Computed properties of MgCdHg2Te4 (Cm)

The starting structure is that of CdZnSe2 (R3m), with Zn replaced by Hg and Se replaced by Te and half of the Cd replaced by Mg in one ordered arrangement.

Our DFT code relaxed the cell in r2SCAN, with our DFT code's soft PAW datasets, plane waves to 500 eV, Gaussian smearing of 0.02 eV. That geometry also served for the hybrid HSE06 (VASP). A copy was also relaxed with PBEsol (our DFT code).

Computing times, on virtual CPUs of a shared Intel Xeon server
Method | k-points | One run
r2SCAN (our DFT code) | 6×6×4 | 4.5 min on 1 CPU
r2SCAN (VASP) | 6×6×4 | not given
PBEsol (our DFT code) | 6×6×4 | 2.5 min on 1 CPU
SCAN (VASP) | 6×6×4 | not given
MGGAC (VASP) | 6×6×4 | not given
M06-HF (VASP) | 3×3×2 | not given
HSE06 (VASP) | 3×3×2 | not given
One run is the wall time to compute the 8-atom cell from scratch, at fixed geometry with those k-points, plus any analysis of its bands, orbitals and charges, which differs between methods.

Spin-orbit coupling is left out of the properties listed below, though the crystal holds Hg and Te.

The crystal is monoclinic (Cm). Its primitive cell in POSCAR format:
MgCdHg2Te4
1.0
7.6479 -2.3192 -0.013
7.6479 2.3192 -0.013
-1.397 0 7.8936
Mg Cd Te Hg
1 1 4 2
Direct
0.0015 0.0015 0.0018
0.501 0.501 0.4998
0.312 0.312 0.4371
0.5599 0.5599 0.1831
0.8151 0.8151 0.9381
0.061 0.061 0.6906
0.7494 0.7494 0.2485
0.25 0.25 0.751

Method | Band gap (eV) | Formation energy (eV/atom) | Volume per atom (Å³) | Bulk modulus (GPa)
r2SCAN | 0.42 | −0.499 | 34.99 | n/a
HSE06 | 0.80 | n/a | n/a | n/a
PBEsol | 0.07 | −0.368 | 34.12 | 40

In r2SCAN the gap is direct; the valence edge is mainly Te p; the conduction edge is mainly Hg s and Te s. M06-HF typically makes a semiconductor's gap 4.5 eV too wide. The hybrid M06-HF in the program VASP disagrees on the band gap, giving 5.44 eV. MGGAC in the program VASP disagrees on the band gap, giving 1.25 eV.

At 0 K, r2SCAN finds no imaginary vibration at the zone centre.